Relaxed structures: NiAgCu2

In NiAgCu2, every Ag atom was replaced by Ru or Pt. Each began in the structure of NiAgCu2, and the atoms and the lattice relaxed within its symmetry.

NiAgCu2 (I4/mmm), relaxed in PBE (VASP):
{"group": "I4/mmm", "cell": {"a": 3.8, "c": 7.268}, "sites": [["Ag", "2a", 0, 0, 0], ["Cu", "4d", 0, 0.5, 0.25], ["Ni", "2b", 0, 0, 0.5]]}

NiAgCu2 (I4/mmm), relaxed in optB88-vdW (SIESTA):
{"group": "I4/mmm", "cell": {"a": 3.813, "c": 7.195}, "sites": [["Ag", "2a", 0, 0, 0], ["Cu", "4d", 0, 0.5, 0.25], ["Ni", "2b", 0, 0, 0.5]]}

NiRuCu2 (I4/mmm), spin-polarized, relaxed in PBE (VASP):
{"group": "I4/mmm", "cell": {"a": 3.639, "c": 7.465}, "sites": [["Cu", "4d", 0, 0.5, 0.25], ["Ni", "2b", 0, 0, 0.5], ["Ru", "2a", 0, 0, 0]]}

NiPtCu2 (I4/mmm), relaxed in PBE (VASP):
{"group": "I4/mmm", "cell": {"a": 3.686, "c": 7.471}, "sites": [["Cu", "4d", 0, 0.5, 0.25], ["Ni", "2b", 0, 0, 0.5], ["Pt", "2a", 0, 0, 0]]}

NiPtCu2 (I4/mmm), relaxed in optB88-vdW (SIESTA):
{"group": "I4/mmm", "cell": {"a": 3.692, "c": 7.444}, "sites": [["Cu", "4d", 0, 0.5, 0.25], ["Ni", "2b", 0, 0, 0.5], ["Pt", "2a", 0, 0, 0]]}

NiRuCu2 (I4/mmm), held on the lattice of NiAgCu2, spin-polarized, relaxed in PBEsol (our DFT code):
{"group": "I4/mmm", "cell": {"a": 3.725, "c": 7.142}, "sites": [["Cu", "4d", 0, 0.5, 0.25], ["Ni", "2b", 0, 0, 0.5], ["Ru", "2a", 0, 0, 0]]}

NiRuCu2 (I4/mmm), held on the lattice of NiAgCu2, spin-polarized, relaxed in PBE (VASP):
{"group": "I4/mmm", "cell": {"a": 3.8, "c": 7.268}, "sites": [["Cu", "4d", 0, 0.5, 0.25], ["Ni", "2b", 0, 0, 0.5], ["Ru", "2a", 0, 0, 0]]}
